Relaxed structures: UAs

The crystal structure of UAs was changed from Pm-3m to rocksalt or wurtzite. The composition was held, and the atoms and the lattice relaxed within each structure's symmetry.

UAs (Pm-3m), spin-polarized, relaxed in LDA (our DFT code):
{"group": "Pm-3m", "cell": {"a": 3.412}, "sites": [["As", "1a", 0, 0, 0], ["U", "1b", 0.5, 0.5, 0.5]]}

UAs (Pm-3m), spin-polarized, relaxed in r2SCAN-L (VASP):
{"group": "Pm-3m", "cell": {"a": 3.556}, "sites": [["As", "1a", 0, 0, 0], ["U", "1b", 0.5, 0.5, 0.5]]}

UAs (Fm-3m), spin-polarized, relaxed in LDA (our DFT code):
{"group": "Fm-3m", "cell": {"a": 5.63}, "sites": [["As", "4a", 0, 0, 0], ["U", "4b", 0, 0, 0.5]]}

UAs (Fm-3m), spin-polarized, relaxed in r2SCAN (VASP):
{"group": "Fm-3m", "cell": {"a": 5.933}, "sites": [["As", "4a", 0, 0, 0], ["U", "4b", 0, 0, 0.5]]}

UAs (Fm-3m), spin-polarized, relaxed in r2SCAN-L (VASP):
{"group": "Fm-3m", "cell": {"a": 5.944}, "sites": [["As", "4a", 0, 0, 0], ["U", "4b", 0, 0, 0.5]]}

UAs (Fm-3m), spin-polarized, relaxed in HSE06 (our DFT code) (doubtful):
{"group": "Fm-3m", "cell": {"a": 5.978}, "sites": [["As", "4a", 0, 0, 0], ["U", "4b", 0, 0, 0.5]]}

UAs (P63/mmc), spin-polarized, unstable to distortion according to a learned potential, relaxed in PBEsol (our DFT code):
{"group": "P6_3/mmc", "cell": {"a": 4.849, "c": 5.702}, "sites": [["As", "2c", "1/3", "2/3", 0.25], ["U", "2d", "1/3", "2/3", 0.75]]}

UAs (P63/mmc), spin-polarized, unstable to distortion according to a learned potential, relaxed in LDA (our DFT code):
{"group": "P6_3/mmc", "cell": {"a": 4.809, "c": 5.635}, "sites": [["As", "2c", "1/3", "2/3", 0.25], ["U", "2d", "1/3", "2/3", 0.75]]}

UAs (P63/mmc), spin-polarized, unstable to distortion according to a learned potential, relaxed in r2SCAN (VASP):
{"group": "P6_3/mmc", "cell": {"a": 4.98, "c": 5.932}, "sites": [["As", "2c", "1/3", "2/3", 0.25], ["U", "2d", "1/3", "2/3", 0.75]]}

UAs (P63/mmc), spin-polarized, unstable to distortion according to a learned potential, relaxed in HSE06 (our DFT code):
{"group": "P6_3/mmc", "cell": {"a": 5.014, "c": 5.955}, "sites": [["As", "2c", "1/3", "2/3", 0.25], ["U", "2d", "1/3", "2/3", 0.75]]}
